Relaxed structures: Ti3ZnN

One point defect at a time was put into Ti3ZnN: Ti vacancy; N-on-Zn antisite; H interstitial. The perfect cell has 30 atoms. Its lattice was held, and the atoms relaxed.

Ti3ZnN (P63/mmc), relaxed in r2SCAN+D3(BJ)-ATM:
{"group": "P6_3/mmc", "cell": {"a": 5.66, "c": 4.86}, "sites": [["N", "2a", 0, 0, 0], ["Ti", "6h", 0.168, 0.336, 0.75], ["Zn", "2c", "1/3", "2/3", 0.25]]}

A neutral Ti vacancy in Ti3ZnN (P63/mmc), 30-atom cell, relaxed in r2SCAN:
{"group": "C2", "cell": {"a": 11.29, "b": 9.841, "c": 7.489, "beta": 100.43}, "sites": [["N", "4c", 0.0828, 0.4173, 0.4147], ["N", "4c", 0.0843, 0.9109, 0.9146], ["N", "4c", 0.2486, 0.4182, 0.2486], ["Ti", "2b", 0, 0.2497, 0.5], ["Ti", "4c", 0.0815, 0.8411, 0.1638], ["Ti", "4c", 0.0822, 0.0033, 0.6715], ["Ti", "4c", 0.0845, 0.325, 0.1705], ["Ti", "4c", 0.0855, 0.498, 0.6681], ["Ti", "4c", 0.1638, 0.585, 0.3286], ["Ti", "4c", 0.1675, 0.7463, 0.8275], ["Ti", "4c", 0.2438, 0.0023, 0.9989], ["Ti", "4c", 0.2488, 0.834, 0.4992], ["Zn", "2a", 0, 0.5808, 0], ["Zn", "2b", 0, 0.7507, 0.5], ["Zn", "4c", 0.1682, 0.0844, 0.3397], ["Zn", "4c", 0.1712, 0.2515, 0.8314]]}

A neutral Ti vacancy in Ti3ZnN (P63/mmc), 30-atom cell, relaxed in PBEsol:
{"group": "C2", "cell": {"a": 11.192, "b": 9.782, "c": 7.432, "beta": 100.24}, "sites": [["N", "4c", 0.0826, 0.4171, 0.4142], ["N", "4c", 0.0836, 0.9136, 0.915], ["N", "4c", 0.2487, 0.418, 0.2483], ["Ti", "2b", 0, 0.2501, 0.5], ["Ti", "4c", 0.0817, 0.8405, 0.164], ["Ti", "4c", 0.0822, 0.0029, 0.6717], ["Ti", "4c", 0.0841, 0.3247, 0.1696], ["Ti", "4c", 0.0856, 0.498, 0.6678], ["Ti", "4c", 0.1634, 0.5845, 0.3282], ["Ti", "4c", 0.1671, 0.7468, 0.8282], ["Ti", "4c", 0.2439, 0.0019, 0.9996], ["Ti", "4c", 0.2493, 0.8336, 0.5], ["Zn", "2a", 0, 0.5811, 0], ["Zn", "2b", 0, 0.751, 0.5], ["Zn", "4c", 0.1682, 0.0838, 0.3395], ["Zn", "4c", 0.1719, 0.2515, 0.8312]]}

A neutral Ti vacancy in Ti3ZnN (P63/mmc), 30-atom cell, relaxed in r2SCAN+D3(BJ)-ATM:
{"group": "C2", "cell": {"a": 11.248, "b": 9.803, "c": 7.46, "beta": 100.44}, "sites": [["N", "4c", 0.0828, 0.4173, 0.4144], ["N", "4c", 0.0842, 0.9113, 0.9148], ["N", "4c", 0.2485, 0.4182, 0.2485], ["Ti", "2b", 0, 0.2493, 0.5], ["Ti", "4c", 0.0818, 0.8409, 0.1643], ["Ti", "4c", 0.082, 0.0036, 0.6712], ["Ti", "4c", 0.0841, 0.3246, 0.1697], ["Ti", "4c", 0.0857, 0.4981, 0.6685], ["Ti", "4c", 0.1638, 0.5854, 0.3286], ["Ti", "4c", 0.1674, 0.7461, 0.8276], ["Ti", "4c", 0.2442, 0.0025, 0.9993], ["Ti", "4c", 0.2487, 0.8338, 0.499], ["Zn", "2a", 0, 0.5809, 0], ["Zn", "2b", 0, 0.7508, 0.5], ["Zn", "4c", 0.1681, 0.0843, 0.3395], ["Zn", "4c", 0.1709, 0.2514, 0.8318]]}

A neutral N-on-Zn antisite in Ti3ZnN (P63/mmc), 30-atom cell, relaxed in r2SCAN:
30
Lattice="2.841 -4.9207 4.8783 2.841 4.9207 4.8783 -5.682 0 4.8783" pbc="T T T"
N -0.008 0 2.498
Ti -0.015 -1.665 3.727
Ti -1.471 0.789 3.701
Ti 1.428 0.774 3.707
N -0.035 0.003 4.923
N 2.783 4.841 4.932
Zn 0.01 -3.322 6.137
Ti 2.833 -3.333 6.111
Ti -1.463 -0.863 6.134
Zn 2.817 1.656 6.064
Ti -4.266 -0.88 6.161
Ti 1.411 -0.831 6.168
Zn -2.874 1.61 6.155
Ti -0.058 1.613 6.172
Ti 1.411 4.035 6.208
N -0.055 -0.067 7.368
N 2.821 -0.128 7.393
Ti 4.215 0.733 8.539
Ti 1.431 0.76 8.526
Ti -1.428 -4.16 8.616
Zn -2.872 -1.697 8.596
Ti -0.057 -1.715 8.592
Ti -1.435 0.762 8.61
Ti -2.806 3.197 8.598
Zn -0.001 3.229 8.604
N 0.05 -0.069 9.802
Ti -1.445 -0.835 11.049
Ti 0.016 1.604 11.023
Ti 1.43 -0.865 11.06
N 0.015 -0.059 12.254

A neutral N-on-Zn antisite in Ti3ZnN (P63/mmc), 30-atom cell, relaxed in PBEsol:
30
Lattice="2.8238 -4.891 4.8311 2.8238 4.891 4.8311 -5.6477 0 4.8311" pbc="T T T"
N -0.011 -0.01 2.473
Ti -0.018 -1.659 3.686
Ti -1.457 0.786 3.667
Ti 1.412 0.773 3.671
N -0.035 -0.009 4.875
N 2.78 4.825 4.885
Zn 2.799 1.642 6.007
Zn 0.008 -3.302 6.077
Ti 2.816 -3.309 6.061
Ti -4.243 -0.871 6.103
Ti -1.455 -0.859 6.073
Ti 1.396 -0.828 6.108
Zn -2.854 1.601 6.095
Ti -0.055 1.599 6.108
Ti 1.404 4.015 6.138
N -0.057 -0.061 7.296
N 2.805 -0.14 7.327
Ti 1.419 0.749 8.447
Ti -1.416 -4.13 8.532
Zn -2.853 -1.686 8.512
Ti -0.049 -1.7 8.509
Ti 4.197 0.727 8.458
Ti -1.432 0.759 8.526
Ti -2.793 3.183 8.519
Zn -0.003 3.209 8.519
N 0.035 -0.06 9.709
Ti 1.421 -0.859 10.944
Ti -1.429 -0.834 10.945
Ti 0.013 1.592 10.918
N 0.022 -0.058 12.136

A neutral N-on-Zn antisite in Ti3ZnN (P63/mmc), 30-atom cell, relaxed in r2SCAN+D3(BJ)-ATM:
30
Lattice="2.8299 -4.9016 4.86 2.8299 4.9016 4.86 -5.6599 0 4.86" pbc="T T T"
N -0.009 -0.001 2.488
Ti -0.016 -1.663 3.711
Ti -1.467 0.791 3.686
Ti 1.424 0.774 3.692
N -0.036 0.002 4.904
N 2.774 4.824 4.914
Zn 2.806 1.647 6.044
Zn 0.009 -3.31 6.112
Ti 2.823 -3.314 6.09
Ti -4.248 -0.879 6.138
Ti -1.462 -0.861 6.11
Ti 1.405 -0.834 6.142
Zn -2.863 1.603 6.132
Ti -0.057 1.61 6.148
Ti 1.402 4.018 6.183
N -0.055 -0.066 7.34
N 2.811 -0.131 7.364
Ti 4.199 0.734 8.51
Ti 1.427 0.76 8.497
Ti -1.418 -4.142 8.585
Zn -2.859 -1.69 8.563
Ti -0.053 -1.712 8.56
Ti -1.434 0.761 8.578
Ti -2.799 3.182 8.565
Zn -0.002 3.216 8.572
N 0.049 -0.067 9.766
Ti 1.428 -0.863 11.021
Ti -1.439 -0.837 11.004
Ti 0.016 1.601 10.983
N 0.015 -0.058 12.209

A neutral H interstitial in Ti3ZnN (P63/mmc), 30-atom cell, relaxed in r2SCAN:
{"group": "P-1", "cell": {"a": 7.489, "b": 7.489, "c": 7.489, "alpha": 82.15, "beta": 82.15, "gamma": 82.15}, "sites": [["H", "1d", 0.5, 0, 0], ["N", "1a", 0, 0, 0], ["N", "1h", 0.5, 0.5, 0.5], ["N", "2i", 0.1674, 0.1667, 0.1657], ["N", "2i", 0.3322, 0.3341, 0.3336], ["Ti", "2i", 0.0823, 0.4174, 0.2493], ["Ti", "2i", 0.0826, 0.2512, 0.9158], ["Ti", "2i", 0.0836, 0.9165, 0.7492], ["Ti", "2i", 0.249, 0.4175, 0.5843], ["Ti", "2i", 0.249, 0.0829, 0.4169], ["Ti", "2i", 0.2498, 0.9154, 0.0834], ["Ti", "2i", 0.416, 0.7504, 0.5838], ["Ti", "2i", 0.4165, 0.5842, 0.249], ["Ti", "2i", 0.4172, 0.2517, 0.083], ["Zn", "2i", 0.0833, 0.75, 0.4167], ["Zn", "2i", 0.2498, 0.583, 0.9166], ["Zn", "2i", 0.4115, 0.0836, 0.7394]]}

A neutral H interstitial in Ti3ZnN (P63/mmc), 30-atom cell, relaxed in PBEsol:
{"group": "P-1", "cell": {"a": 7.432, "b": 7.432, "c": 7.432, "alpha": 82.31, "beta": 82.31, "gamma": 82.31}, "sites": [["H", "1d", 0.5, 0, 0], ["N", "1a", 0, 0, 0], ["N", "1h", 0.5, 0.5, 0.5], ["N", "2i", 0.1669, 0.1669, 0.1659], ["N", "2i", 0.3324, 0.3338, 0.3338], ["Ti", "2i", 0.0823, 0.4174, 0.2496], ["Ti", "2i", 0.0825, 0.2511, 0.9159], ["Ti", "2i", 0.0838, 0.9164, 0.7493], ["Ti", "2i", 0.2489, 0.0828, 0.4169], ["Ti", "2i", 0.2491, 0.4174, 0.5843], ["Ti", "2i", 0.2497, 0.9157, 0.0836], ["Ti", "2i", 0.4161, 0.7503, 0.5836], ["Ti", "2i", 0.4164, 0.5839, 0.249], ["Ti", "2i", 0.4168, 0.2516, 0.0832], ["Zn", "2i", 0.0833, 0.75, 0.4166], ["Zn", "2i", 0.2499, 0.583, 0.9167], ["Zn", "2i", 0.4118, 0.0837, 0.7399]]}

A neutral H interstitial in Ti3ZnN (P63/mmc), 30-atom cell, relaxed in r2SCAN+D3(BJ)-ATM:
{"group": "P-1", "cell": {"a": 7.46, "b": 7.46, "c": 7.46, "alpha": 82.15, "beta": 82.15, "gamma": 82.15}, "sites": [["H", "1b", 0, 0, 0.5], ["N", "1a", 0, 0, 0], ["N", "1h", 0.5, 0.5, 0.5], ["N", "2i", 0.1667, 0.1657, 0.1674], ["N", "2i", 0.3341, 0.3337, 0.3322], ["Ti", "2i", 0.0825, 0.4173, 0.249], ["Ti", "2i", 0.0836, 0.2512, 0.916], ["Ti", "2i", 0.085, 0.9166, 0.7499], ["Ti", "2i", 0.2493, 0.4162, 0.5844], ["Ti", "2i", 0.2515, 0.9154, 0.0826], ["Ti", "2i", 0.2519, 0.0826, 0.4175], ["Ti", "2i", 0.4154, 0.7514, 0.5835], ["Ti", "2i", 0.4175, 0.5846, 0.2486], ["Ti", "2i", 0.4178, 0.2492, 0.0819], ["Zn", "2i", 0.0836, 0.7396, 0.4117], ["Zn", "2i", 0.25, 0.5833, 0.9167], ["Zn", "2i", 0.4169, 0.0834, 0.7502]]}
